Relaxed structures: In4Se3S

One point defect at a time was put into In4Se3S: S-on-Se antisite (site 3 of 3); Li interstitial. The perfect cell has 32 atoms. Its lattice was held, and the atoms relaxed.

In4Se3S (Pmm2), relaxed in r2SCAN+D4:
{"group": "Pmm2", "cell": {"a": 3.992, "b": 16.868, "c": 6.908}, "sites": [["In", "2g", 0, 0.0829, 0.6704], ["In", "2g", 0, 0.4175, 0.0001], ["In", "2h", 0.5, 0.0826, 0.1622], ["In", "2h", 0.5, 0.4173, 0.5008], ["S", "2h", 0.5, 0.1489, 0.8327], ["Se", "2g", 0, 0.1577, 0.3332], ["Se", "2g", 0, 0.3412, 0.6674], ["Se", "2h", 0.5, 0.3417, 0.1666]]}

A neutral S-on-Se antisite (site 3 of 3) in In4Se3S (Pmm2), 32-atom cell, relaxed in r2SCAN+D3(BJ):
32
Lattice="-3.9863 0 -6.899 3.9863 0 -6.899 0 -16.7578 0" pbc="T T T"
Se -0.001 -14.106 -11.502
Se 0.005 -2.673 -11.507
In -1.993 -9.758 -10.34
In 1.993 -9.75 -10.344
In -1.993 -6.973 -10.338
In -0.001 -15.372 -9.177
Se 0.003 -11.037 -9.188
Se -0.002 -5.683 -9.188
In -0.002 -1.407 -9.181
S -1.993 -14.251 -8.058
S 1.993 -14.257 -8.056
S -1.993 -2.525 -8.058
S 1.993 -2.519 -8.058
In -3.981 -9.745 -6.893
In -0.005 -9.745 -6.893
In -3.963 -6.964 -6.881
In -0.023 -6.964 -6.881
In -1.993 -15.373 -5.784
In 1.993 -15.378 -5.781
Se 1.993 -11.025 -5.751
In -1.993 -1.399 -5.787
In 1.993 -1.404 -5.781
Se -1.993 -11.037 -5.746
S -1.993 -5.845 -5.74
Se 1.993 -5.695 -5.744
Se 0.001 -14.106 -4.603
Se -0.005 -2.673 -4.608
In -1.993 -6.961 -3.46
In 0.001 -15.372 -2.278
Se -0.003 -11.037 -2.289
Se 0.002 -5.683 -2.289
In 0.002 -1.407 -2.282

A neutral S-on-Se antisite (site 3 of 3) in In4Se3S (Pmm2), 32-atom cell, relaxed in rVV10:
32
Lattice="-4.0788 0 -7.057 4.0788 0 -7.057 0 -16.5793 0" pbc="T T T"
Se 0.001 -13.887 -11.768
Se 0.004 -2.717 -11.772
In -2.039 -9.694 -10.575
In 2.039 -9.686 -10.58
In -2.039 -6.858 -10.573
In -0.001 -15.167 -9.384
Se 0.003 -10.991 -9.397
Se -0.003 -5.547 -9.398
In -0.001 -1.434 -9.388
S -2.039 -14.036 -8.241
S 2.039 -14.042 -8.24
S -2.039 -2.566 -8.245
S 2.039 -2.556 -8.243
In -4.072 -9.678 -7.05
In -0.007 -9.678 -7.05
In -4.051 -6.845 -7.036
In -0.028 -6.845 -7.036
In -2.039 -15.175 -5.921
In 2.039 -15.174 -5.917
Se -2.039 -10.99 -5.878
Se 2.039 -10.976 -5.884
S -2.039 -5.715 -5.87
Se 2.039 -5.562 -5.875
In -2.039 -1.432 -5.925
In 2.039 -1.43 -5.918
Se -0.001 -13.887 -4.711
Se -0.004 -2.717 -4.715
In -2.039 -6.844 -3.54
In 0.001 -15.167 -2.327
Se -0.003 -10.991 -2.34
Se 0.003 -5.547 -2.341
In 0.001 -1.434 -2.331

A neutral S-on-Se antisite (site 3 of 3) in In4Se3S (Pmm2), 32-atom cell, relaxed in r2SCAN+D4:
32
Lattice="-3.9919 0 -6.9083 3.9919 0 -6.9083 0 -16.868 0" pbc="T T T"
Se -0.001 -14.214 -11.519
Se 0.004 -2.674 -11.523
In -1.996 -9.814 -10.353
In 1.996 -9.808 -10.357
In -1.996 -7.025 -10.352
In -0.001 -15.48 -9.191
Se 0.002 -11.092 -9.2
Se -0.002 -5.737 -9.201
In -0.001 -1.409 -9.194
S -1.996 -14.363 -8.069
S 1.996 -14.368 -8.068
S -1.996 -2.523 -8.069
S 1.996 -2.518 -8.069
In -3.987 -9.803 -6.901
In -0.005 -9.803 -6.901
In -3.969 -7.017 -6.89
In -0.023 -7.017 -6.89
In -1.996 -15.481 -5.792
In 1.996 -15.485 -5.789
Se -1.996 -11.093 -5.753
Se 1.996 -11.082 -5.757
Se 1.996 -5.748 -5.751
In -1.996 -1.402 -5.795
In 1.996 -1.406 -5.789
S -1.996 -5.902 -5.748
Se 0.001 -14.214 -4.611
Se -0.004 -2.674 -4.615
In -1.996 -7.015 -3.465
In 0.001 -15.48 -2.283
Se -0.002 -11.092 -2.292
Se 0.002 -5.737 -2.292
In 0.001 -1.409 -2.286

A neutral Li interstitial in In4Se3S (Pmm2), 32-atom cell, relaxed in r2SCAN+D3(BJ):
33
Lattice="-3.9863 0 -6.899 3.9863 0 -6.899 0 -16.7578 0" pbc="T T T"
Se -0.022 -13.977 -11.532
Se -0.022 -2.608 -11.52
Se -0.022 -11.037 -9.278
In -0.022 -1.233 -9.254
In -0.022 -15.216 -9.206
Se -0.022 -5.705 -9.225
S -2.024 -14.154 -8.074
S 1.981 -14.154 -8.074
S -1.927 -2.438 -8.034
S 1.884 -2.438 -8.034
Li -0.022 -3.97 -7.134
In -0.022 -7.122 -6.955
In -0.022 -9.869 -6.939
In -2.021 -15.251 -5.797
In 1.978 -15.251 -5.797
Se -2.051 -11.034 -5.772
Se 2.008 -11.034 -5.772
Se -1.977 -5.686 -5.836
Se 1.934 -5.686 -5.836
In -2.041 -1.263 -5.767
In 1.998 -1.263 -5.767
Se -0.022 -2.584 -4.664
Se -0.022 -14.015 -4.612
In -2.002 -9.727 -3.483
In 1.959 -9.727 -3.483
In -1.968 -6.938 -3.497
In 1.925 -6.938 -3.497
In -0.022 -15.309 -2.29
Se -0.022 -11.027 -2.334
Se -0.022 -5.59 -2.346
In -0.022 -1.384 -2.266
In -0.022 -9.72 -0.051
In -0.022 -6.94 -0.088

A neutral Li interstitial in In4Se3S (Pmm2), 32-atom cell, relaxed in rVV10:
33
Lattice="-4.0788 0 -7.057 4.0788 0 -7.057 0 -16.5793 0" pbc="T T T"
Se -0.022 -13.776 -11.847
Se -0.022 -2.613 -11.815
Se -0.022 -11.014 -9.485
In -0.022 -1.244 -9.468
In -0.022 -14.998 -9.444
Se -0.022 -5.589 -9.426
S -2.042 -13.895 -8.299
S 1.998 -13.895 -8.299
S -1.9 -2.499 -8.21
S 1.856 -2.499 -8.21
Li -0.022 -3.896 -7.229
In -0.022 -9.834 -7.098
In -0.022 -7.035 -7.099
In -2.046 -15.028 -5.994
In 2.002 -15.028 -5.994
Se -2.093 -10.992 -5.896
Se 2.049 -10.992 -5.896
Se -2.024 -5.587 -5.935
Se 1.98 -5.587 -5.935
In -2.061 -1.273 -5.923
In 2.017 -1.273 -5.923
Se -0.022 -13.756 -4.777
Se -0.022 -2.613 -4.765
In -2.05 -9.679 -3.549
In 2.005 -9.679 -3.549
In -2.008 -6.836 -3.537
In 1.964 -6.836 -3.537
In -0.022 -15.086 -2.376
Se -0.022 -10.993 -2.373
Se -0.022 -5.441 -2.374
In -0.022 -1.447 -2.242
In -0.022 -6.831 -0.071
In -0.022 -9.663 -0.038

A neutral Li interstitial in In4Se3S (Pmm2), 32-atom cell, relaxed in r2SCAN+D4:
33
Lattice="-3.9919 0 -6.9083 3.9919 0 -6.9083 0 -16.868 0" pbc="T T T"
Se -0.022 -14.082 -11.546
Se -0.022 -2.606 -11.534
Se -0.022 -11.093 -9.292
In -0.022 -1.233 -9.263
In -0.022 -15.322 -9.217
Se -0.022 -5.757 -9.237
S -2.027 -14.265 -8.083
S 1.984 -14.265 -8.083
S -1.928 -2.439 -8.042
S 1.885 -2.439 -8.042
Li -0.022 -3.994 -7.156
In -0.022 -7.173 -6.965
In -0.022 -9.925 -6.949
In -2.023 -15.358 -5.801
In 1.98 -15.358 -5.801
Se -2.054 -11.091 -5.781
Se 2.011 -11.091 -5.781
Se -1.979 -5.737 -5.846
Se 1.936 -5.737 -5.846
In -2.042 -1.265 -5.772
In 1.998 -1.265 -5.772
Se -0.022 -2.591 -4.671
Se -0.022 -14.121 -4.616
In -2.005 -9.784 -3.49
In 1.962 -9.784 -3.49
In -1.973 -6.991 -3.505
In 1.93 -6.991 -3.505
Se -0.022 -5.648 -2.351
In -0.022 -15.419 -2.292
Se -0.022 -11.082 -2.339
In -0.022 -1.389 -2.269
In -0.022 -9.778 -0.052
In -0.022 -6.993 -0.087
